Crystal record: InGa2Sb3 (C2/m)

InGa2Sb3 was built from InGa2P3 (C2/m; itself made from GaP by substitution) by replacing P by Sb.

The geometry is from r2SCAN (our DFT code, 500 eV cutoff) under symmetry constraints. Single-point runs followed with the hybrid HSE06 (our DFT code).

Computing times, on virtual CPUs of a shared AMD EPYC server
Method | k-points | One run
r2SCAN (our DFT code) | 6×6×6 | 2.1 min on 2 CPUs
r2SCAN-L (VASP) | 6×6×6 | not given
r2SCAN+D4 (our DFT code) | 6×6×6 | 65 s on 2 CPUs
HSE06 (our DFT code) | 4×4×4 | 68 s on 6 CPUs
HISS (our DFT code) | 4×4×4 | 59 s on 6 CPUs
One run is the wall time to compute the 12-atom cell from scratch, at fixed geometry with those k-points, plus any analysis of its bands, orbitals and charges, which differs between methods.

Spin-orbit coupling is left out of the properties listed below, though the crystal holds Sb. For the thermal conductivity, force constants were fitted to randomly displaced supercells, with k-meshes of their own, for the phonons' Boltzmann equation with three-phonon, four-phonon and isotope scattering. The crystal is perfect, ordered and at its 0 K volume, and conduction and scattering by electrons are left out. With r2SCAN or PBEsol, half of about 90 measured crystals came within a fifth and nine in ten within a factor of 2, not counting the softest and most anharmonic, for which no value is given. Where a gap was too narrow for Born charges, long-range dipole forces are left out, which in tests changed a value by up to about 10%. A random alloy can conduct several times less than an ordered one, and tens of times less if its masses differ widely. A learned potential lacks long-range dipole forces, and is typically 10 to 25% from DFT.

The crystal is monoclinic (C2/m). Its primitive cell in fractional coordinates:
a, b, c = 4.438, 7.731, 11.762 Å; α, β, γ = 77.52°, 100.88°, 106.68°
Sb 0.079 0.7991 0.3589
Sb 0.921 0.2009 0.6411
Sb 0.744 0.8119 0.6761
Sb 0.5819 0.193 0.9707
Sb 0.4181 0.807 0.0293
Sb 0.256 0.1881 0.3239
Ga 0.5742 0.6705 0.4779
Ga 0.4258 0.3295 0.5221
Ga 0.0788 0.3082 0.8495
Ga 0.9212 0.6918 0.1505
In 0.2413 0.6694 0.8131
In 0.7587 0.3306 0.1869

At 0 K, r2SCAN finds no imaginary vibration at the zone centre.

Band gap (eV): r2SCAN gives 0.08, HSE06 gives 0.42
Formation energy (eV/atom): r2SCAN gives −0.133
Volume per atom (Å³): r2SCAN gives 31.16
Mean lattice thermal conductivity at 300 K (W/(m K)): r2SCAN gives 10.9

The r2SCAN gap is so narrow that the bands may be crossed or inverted. The machine-learned potential PET-OMAD-S disagrees on the mean lattice thermal conductivity at 300 K, giving 6.1 W/(m K). The hybrid HISS in our DFT code disagrees on the band gap, giving 0.68 eV.